B2Se2ClF (Amm2)

This crystal was modelled from BSF (Amm2) by replacing S by Se, then replacing 50% of the F by Cl in an ordered pattern.

Structure relaxed by HSE06+D3 in the program VASP. Relaxed separately: r2SCAN+D3(BJ) (our DFT code), the machine-learned potential SevenNet-l3i5+D3(BJ) and r2SCAN+D4 (our DFT code).

Computing times, on virtual CPUs of a shared AMD EPYC server
Method | k-points | One run
HSE06+D3 (VASP) | 2×2×2 | not given
r2SCAN+D3(BJ) (our DFT code) | 5×5×4 | 98 s on 1 CPU
r2SCAN+D4 (our DFT code) | 5×5×4 | 43 s on 1 CPU
MGGAC (VASP) | 5×5×4 | not given
RS-DDH (VASP) | 3×3×2 | not given
SevenNet-l3i5+D3(BJ) | n/a | under 1 s on 1 CPU
One run is the wall time to compute the 12-atom cell from scratch, at fixed geometry with those k-points, plus any analysis of its bands, orbitals and charges, which differs between methods. One run of RS-DDH (VASP) leaves out the run for its permittivity. Semilocal runs correct the energies, forces and stresses of HSE06+D3 (VASP) for a coarse k-mesh, and a single run's time leaves them out.

HSE06+D3 (VASP): In tests on layered crystals, this functional mostly had a layer's own lattice within 1%, but put the layers 2 to 3% too far apart. The HSE06+D3 k-mesh is coarse, which can put its gap about 0.1 eV off.

The crystal is orthorhombic, Amm2 (No. 38), with a = 7.362 Å, b = 6.344 Å, c = 12.675 Å. Its sites are B 2a (0, 0, 0.9946), 2b (1/2, 0, 0.7504), 2a (0, 0, 0.4948), 2b (1/2, 0, 0.2515); Cl 2a (0, 0, 0.6305), 2b (1/2, 0, 0.3872); F 2a (0, 0, 0.0981), 2b (1/2, 0, 0.8539); Se 4d (0, 0.249, 0.4047), 4e (1/2, 0.248, 0.1610).

Property | HSE06+D3 | r2SCAN+D3(BJ) | SevenNet-l3i5+D3(BJ) | r2SCAN+D4
Band gap (eV) | 3.18 | 2.51 | n/a | 2.53
Formation energy (eV/atom) | n/a | −0.952 | −0.818 | −0.958
Volume per atom (Å³) | 24.67 | 23.20 | 24.56 | 23.39
Bulk modulus (GPa) | n/a | n/a | 15 | n/a
Harmonic-mean hole mass (m_e) | n/a | 0.81 | n/a | 0.81

In HSE06+D3 the valence edge is mainly Se p; the conduction edge is mainly B p. The hybrid RS-DDH in the program VASP disagrees on the band gap, giving 4.17 eV.

At 0 K, HSE06+D3 finds a vibration that is very soft or unstable. Its HSE06+D3 energy of mixing from BSeF and BSeCl in the Amm2 structure is −4 meV/atom.